Relaxed structures: HInO2

In HInO2, every In atom was replaced by Al, Sc, Lu or Tl. Each began in the structure of HInO2, and the atoms and the lattice relaxed within its symmetry.

HInO2 (Pa-3), unstable to distortion according to a learned potential, relaxed in PBEsol (our DFT code):
{"group": "Pa-3", "cell": {"a": 5.321}, "sites": [["H", "4b", 0, 0, 0.5], ["In", "4a", 0, 0, 0], ["O", "8c", 0.1313, 0.6313, 0.8687]]}

HInO2 (Pa-3), unstable to distortion according to a learned potential, relaxed in WC (Quantum ESPRESSO):
{"group": "Pa-3", "cell": {"a": 5.328}, "sites": [["H", "4b", 0, 0, 0.5], ["In", "4a", 0, 0, 0], ["O", "8c", 0.1309, 0.6309, 0.8691]]}

HInO2 (Pa-3), unstable to distortion according to a learned potential, relaxed in LAK (VASP):
{"group": "Pa-3", "cell": {"a": 5.37}, "sites": [["H", "4b", 0, 0, 0.5], ["In", "4a", 0, 0, 0], ["O", "8c", 0.1299, 0.6299, 0.8701]]}

HAlO2 (Pa-3), relaxed in PBEsol (our DFT code):
{"group": "Pa-3", "cell": {"a": 4.765}, "sites": [["Al", "4a", 0, 0, 0], ["H", "4b", 0, 0, 0.5], ["O", "8c", 0.1439, 0.6439, 0.8561]]}

HAlO2 (Pa-3), relaxed in LAK (VASP):
{"group": "Pa-3", "cell": {"a": 4.772}, "sites": [["Al", "4a", 0, 0, 0], ["H", "4b", 0, 0, 0.5], ["O", "8c", 0.1429, 0.6429, 0.8571]]}

HScO2 (Pa-3), unstable to distortion according to a learned potential, relaxed in PBEsol (our DFT code):
{"group": "Pa-3", "cell": {"a": 5.181}, "sites": [["H", "4b", 0, 0, 0.5], ["O", "8c", 0.135, 0.635, 0.865], ["Sc", "4a", 0, 0, 0]]}

HScO2 (Pa-3), unstable to distortion according to a learned potential, relaxed in LAK (VASP):
{"group": "Pa-3", "cell": {"a": 5.244}, "sites": [["H", "4b", 0, 0, 0.5], ["O", "8c", 0.1332, 0.6332, 0.8668], ["Sc", "4a", 0, 0, 0]]}

HLuO2 (Pa-3), unstable to distortion according to a learned potential, relaxed in PBEsol (our DFT code):
{"group": "Pa-3", "cell": {"a": 5.425}, "sites": [["H", "4b", 0, 0, 0.5], ["Lu", "4a", 0, 0, 0], ["O", "8c", 0.1297, 0.6297, 0.8703]]}

HLuO2 (Pa-3), unstable to distortion according to a learned potential, relaxed in LAK (VASP):
{"group": "Pa-3", "cell": {"a": 5.491}, "sites": [["H", "4b", 0, 0, 0.5], ["Lu", "4a", 0, 0, 0], ["O", "8c", 0.1281, 0.6281, 0.8719]]}

HTlO2 (Pa-3), unstable to distortion according to a learned potential, relaxed in PBEsol (our DFT code):
{"group": "Pa-3", "cell": {"a": 5.525}, "sites": [["H", "4b", 0, 0, 0.5], ["O", "8c", 0.1268, 0.6268, 0.8732], ["Tl", "4a", 0, 0, 0]]}

HTlO2 (Pa-3), unstable to distortion according to a learned potential, relaxed in WC (Quantum ESPRESSO):
{"group": "Pa-3", "cell": {"a": 5.533}, "sites": [["H", "4b", 0, 0, 0.5], ["O", "8c", 0.1264, 0.6264, 0.8736], ["Tl", "4a", 0, 0, 0]]}

HTlO2 (Pa-3), unstable to distortion according to a learned potential, relaxed in LAK (VASP):
{"group": "Pa-3", "cell": {"a": 5.595}, "sites": [["H", "4b", 0, 0, 0.5], ["O", "8c", 0.1251, 0.6251, 0.8749], ["Tl", "4a", 0, 0, 0]]}

HLuO2 (Pa-3), held on the lattice of HInO2, relaxed in PBEsol (our DFT code):
{"group": "Pa-3", "cell": {"a": 5.321}, "sites": [["H", "4b", 0, 0, 0.5], ["Lu", "4a", 0, 0, 0], ["O", "8c", 0.131, 0.631, 0.869]]}

HLuO2 (Pa-3), held on the lattice of HInO2, relaxed in LAK (VASP):
{"group": "Pa-3", "cell": {"a": 5.37}, "sites": [["H", "4b", 0, 0, 0.5], ["Lu", "4a", 0, 0, 0], ["O", "8c", 0.1294, 0.6294, 0.8706]]}
